Relaxed structures: Ag3Sb

In Ag3Sb, a fraction x of the Ag atoms was replaced by In. Every composition used one cell of 4 atoms with 3 of these sites, and the atoms and the lattice relaxed.

Ag3Sb (Pmm2), relaxed in LDA (Quantum ESPRESSO):
{"group": "Pmm2", "cell": {"a": 3.121, "b": 4.622, "c": 5.037}, "sites": [["Ag", "1b", 0, 0.5, 0.6498], ["Ag", "1c", 0.5, 0, 0.5013], ["Ag", "1d", 0.5, 0.5, 0.1728], ["Sb", "1a", 0, 0, 0.9961]]}

InAg2Sb (Pmm2), unstable to distortion according to a learned potential, relaxed in r2SCAN (VASP):
{"group": "Pmm2", "cell": {"a": 3.489, "b": 5.188, "c": 4.891}, "sites": [["Ag", "1b", 0, 0.5, 0.6864], ["Ag", "1c", 0.5, 0, 0.4824], ["In", "1d", 0.5, 0.5, 0.19], ["Sb", "1a", 0, 0, 0.9612]]}

In3Sb (Pmm2), relaxed in LDA (Quantum ESPRESSO):
{"group": "Pmm2", "cell": {"a": 3.102, "b": 5.349, "c": 6.099}, "sites": [["In", "1b", 0, 0.5, 0.6932], ["In", "1c", 0.5, 0, 0.4683], ["In", "1d", 0.5, 0.5, 0.2006], ["Sb", "1a", 0, 0, 0.9579]]}

In3Sb (Pmm2), relaxed in r2SCAN (VASP):
{"group": "Pmm2", "cell": {"a": 3.138, "b": 5.381, "c": 6.575}, "sites": [["In", "1b", 0, 0.5, 0.6963], ["In", "1c", 0.5, 0, 0.4762], ["In", "1d", 0.5, 0.5, 0.2152], ["Sb", "1a", 0, 0, 0.9324]]}
